Relaxed structures: Hf3CN2

In Hf3CN2, every N atom was replaced by O or P. Each began in the structure of Hf3CN2, and the atoms and the lattice relaxed within its symmetry.

Hf3CN2 (Immm), relaxed in optB86b-vdW (VASP):
{"group": "Immm", "cell": {"a": 3.224, "b": 4.547, "c": 9.678}, "sites": [["C", "2d", 0, 0.5, 0], ["Hf", "2a", 0, 0, 0], ["Hf", "4i", 0, 0, 0.336], ["N", "4j", 0, 0.5, 0.334]]}

Hf3CN2 (Immm), relaxed in OFR2 (VASP):
{"group": "Immm", "cell": {"a": 3.214, "b": 4.533, "c": 9.646}, "sites": [["C", "2d", 0, 0.5, 0], ["Hf", "2a", 0, 0, 0], ["Hf", "4i", 0, 0, 0.3359], ["N", "4j", 0, 0.5, 0.3339]]}

Hf3CN2 (Immm), relaxed in HSE06 (our DFT code):
{"group": "Immm", "cell": {"a": 3.228, "b": 4.556, "c": 9.69}, "sites": [["C", "2d", 0, 0.5, 0], ["Hf", "2a", 0, 0, 0], ["Hf", "4i", 0, 0, 0.3366], ["N", "4j", 0, 0.5, 0.3339]]}

Hf3CO2 (Immm), relaxed in PBEsol (our DFT code):
{"group": "Immm", "cell": {"a": 3.195, "b": 4.502, "c": 9.851}, "sites": [["C", "2d", 0, 0.5, 0], ["Hf", "2a", 0, 0, 0], ["Hf", "4i", 0, 0, 0.3475], ["O", "4j", 0, 0.5, 0.3291]]}

Hf3CO2 (Immm), relaxed in OFR2 (VASP):
{"group": "Immm", "cell": {"a": 3.18, "b": 4.489, "c": 9.931}, "sites": [["C", "2d", 0, 0.5, 0], ["Hf", "2a", 0, 0, 0], ["Hf", "4i", 0, 0, 0.3489], ["O", "4j", 0, 0.5, 0.3255]]}

Hf3CP2 (Immm), relaxed in PBEsol (our DFT code):
{"group": "Immm", "cell": {"a": 3.445, "b": 5.024, "c": 10.89}, "sites": [["C", "2d", 0, 0.5, 0], ["Hf", "2a", 0, 0, 0], ["Hf", "4i", 0, 0, 0.3594], ["P", "4j", 0, 0.5, 0.3252]]}

Hf3CP2 (Immm), relaxed in optB86b-vdW (VASP):
{"group": "Immm", "cell": {"a": 3.466, "b": 5.053, "c": 10.959}, "sites": [["C", "2d", 0, 0.5, 0], ["Hf", "2a", 0, 0, 0], ["Hf", "4i", 0, 0, 0.36], ["P", "4j", 0, 0.5, 0.3253]]}

Hf3CP2 (Immm), relaxed in OFR2 (VASP):
{"group": "Immm", "cell": {"a": 3.462, "b": 5.038, "c": 10.91}, "sites": [["C", "2d", 0, 0.5, 0], ["Hf", "2a", 0, 0, 0], ["Hf", "4i", 0, 0, 0.3598], ["P", "4j", 0, 0.5, 0.3257]]}

Hf3CP2 (Immm), relaxed in HSE06 (our DFT code):
{"group": "Immm", "cell": {"a": 3.479, "b": 5.063, "c": 10.955}, "sites": [["C", "2d", 0, 0.5, 0], ["Hf", "2a", 0, 0, 0], ["Hf", "4i", 0, 0, 0.3601], ["P", "4j", 0, 0.5, 0.3256]]}

Hf3CO2 (Immm), held on the lattice of Hf3CN2, relaxed in r2SCAN (our DFT code):
{"group": "Immm", "cell": {"a": 3.23, "b": 4.556, "c": 9.704}, "sites": [["C", "2d", 0, 0.5, 0], ["Hf", "2a", 0, 0, 0], ["Hf", "4i", 0, 0, 0.3479], ["O", "4j", 0, 0.5, 0.328]]}

Hf3CO2 (Immm), held on the lattice of Hf3CN2, relaxed in PBEsol (our DFT code):
{"group": "Immm", "cell": {"a": 3.212, "b": 4.53, "c": 9.642}, "sites": [["C", "2d", 0, 0.5, 0], ["Hf", "2a", 0, 0, 0], ["Hf", "4i", 0, 0, 0.3452], ["O", "4j", 0, 0.5, 0.3317]]}

Hf3CO2 (Immm), held on the lattice of Hf3CN2, relaxed in OFR2 (VASP):
{"group": "Immm", "cell": {"a": 3.214, "b": 4.533, "c": 9.646}, "sites": [["C", "2d", 0, 0.5, 0], ["Hf", "2a", 0, 0, 0], ["Hf", "4i", 0, 0, 0.3458], ["O", "4j", 0, 0.5, 0.3302]]}
